Relaxed structures: ZrAl3

In ZrAl3, one Zr atom in 8 was replaced by Hf, Ta or W. All runs used one cell of 32 atoms, in which the atoms and the lattice relaxed.

W substituting for Zr in ZrAl3 (C2/m), 1 in 8, relaxed in r2SCAN (VASP):
32
Lattice="-7.9386 -0.0001 0.0013 0.0001 7.9386 -0.0013 1.9861 1.9861 -8.5583" pbc="T T T"
Al -3.959 1.989 -8.555
Al -0.007 1.993 -8.554
Al -5.949 3.979 -8.555
Al -5.945 7.931 -8.554
Al -1.986 4.007 -8.534
Al -0.036 5.949 -8.533
Al -3.931 5.952 -8.534
Al -1.99 7.902 -8.533
Zr -5.953 1.985 -6.524
Zr -1.982 1.983 -6.523
Zr -5.955 5.957 -6.523
W -1.98 5.959 -6.51
Al -3.933 4.005 -6.408
Al -0.034 4.004 -6.403
Al -3.934 7.905 -6.403
Al -0.032 7.906 -6.395
Al -3.962 1.985 -4.302
Al -0.007 1.987 -4.297
Al -5.954 3.976 -4.302
Al -1.981 3.994 -4.299
Al -3.944 5.957 -4.299
Al -0.024 5.953 -4.294
Al -5.951 7.931 -4.297
Al -1.985 7.914 -4.294
Al -5.951 1.987 -2.145
Al -1.987 1.988 -2.122
Zr -3.966 3.973 -2.087
Zr -0.004 3.972 -2.055
Al -5.95 5.951 -2.122
Al -1.986 5.952 -2.113
Zr -3.967 7.935 -2.055
Zr -0.003 7.935 -2.04

W substituting for Zr in ZrAl3 (C2/m), 1 in 8, relaxed in PBEsol (Quantum ESPRESSO):
32
Lattice="-7.9117 -0.0002 0.0014 0.0002 7.9117 -0.0014 1.9795 1.9795 -8.5431" pbc="T T T"
Al -3.946 1.982 -8.539
Al -0.008 1.985 -8.538
Al -5.93 3.966 -8.539
Al -1.979 3.994 -8.521
Al -3.917 5.933 -8.521
Al -0.036 5.93 -8.521
Al -5.927 7.904 -8.538
Al -1.982 7.875 -8.521
Zr -5.934 1.978 -6.511
Zr -1.975 1.976 -6.509
Zr -5.935 5.937 -6.509
W -1.972 5.939 -6.493
Al -3.922 3.99 -6.401
Al -0.032 3.989 -6.397
Al -3.923 7.88 -6.397
Al -0.03 7.881 -6.389
Al -3.948 1.977 -4.293
Al -0.007 1.98 -4.287
Al -5.934 3.963 -4.293
Al -1.974 3.979 -4.29
Al -3.933 5.938 -4.29
Al -0.022 5.933 -4.284
Al -5.931 7.905 -4.287
Al -1.978 7.89 -4.284
Al -5.931 1.98 -2.14
Al -1.98 1.981 -2.117
Zr -3.953 3.959 -2.086
Zr -0.003 3.958 -2.051
Al -5.93 5.931 -2.117
Al -1.979 5.932 -2.11
Zr -3.953 7.908 -2.051
Zr -0.003 7.909 -2.036
